Relaxed structures: Li2ZrWO6

In Li2ZrWO6, one W atom in 4 was replaced by V, Nb or Mo. All runs used one cell of 40 atoms, in which the atoms and the lattice relaxed.

V substituting for W in Li2ZrWO6 (R3), 1 in 4, spin-polarized, relaxed in PBEsol (Quantum ESPRESSO):
{"group": "R3", "cell": {"a": 10.301, "c": 13.844}, "sites": [["Li", "3a", 0, 0, 0.2047], ["Li", "3a", 0, 0, 0.7186], ["Li", "9b", 0.0068, 0.5041, 0.719], ["Li", "9b", 0.1668, 0.3346, 0.5487], ["O", "9b", 0.0018, 0.8129, 0.2687], ["O", "9b", 0.0025, 0.3146, 0.2675], ["O", "9b", 0.0183, 0.8583, 0.9361], ["O", "9b", 0.0215, 0.181, 0.4287], ["O", "9b", 0.0253, 0.6833, 0.4305], ["O", "9b", 0.1507, 0.0152, 0.0945], ["O", "9b", 0.157, 0.4767, 0.4288], ["O", "9b", 0.169, 0.1477, 0.6016], ["V", "3a", 0, 0, 0.9932], ["W", "9b", 0, 0.4996, 0.0037], ["Zr", "3a", 0, 0, 0.4979], ["Zr", "9b", 0.1672, 0.8326, 0.8321]]}

Mo substituting for W in Li2ZrWO6 (R3), 1 in 4, relaxed in PBEsol (Quantum ESPRESSO):
{"group": "R3", "cell": {"a": 10.328, "c": 13.861}, "sites": [["Li", "3a", 0, 0, 0.2089], ["Li", "3a", 0, 0, 0.7203], ["Li", "9b", 0.0005, 0.5001, 0.7199], ["Li", "9b", 0.0008, 0.4999, 0.2126], ["Mo", "3a", 0, 0, 0.9994], ["O", "9b", 0.0024, 0.3141, 0.2682], ["O", "9b", 0.0024, 0.8137, 0.2681], ["O", "9b", 0.0184, 0.8557, 0.9348], ["O", "9b", 0.0242, 0.681, 0.4292], ["O", "9b", 0.0243, 0.1814, 0.4293], ["O", "9b", 0.1513, 0.009, 0.0955], ["O", "9b", 0.157, 0.4758, 0.4294], ["O", "9b", 0.1691, 0.1475, 0.6014], ["W", "9b", 0.1666, 0.8331, 0.3365], ["Zr", "3a", 0, 0, 0.4984], ["Zr", "9b", 0.1672, 0.3365, 0.8308]]}
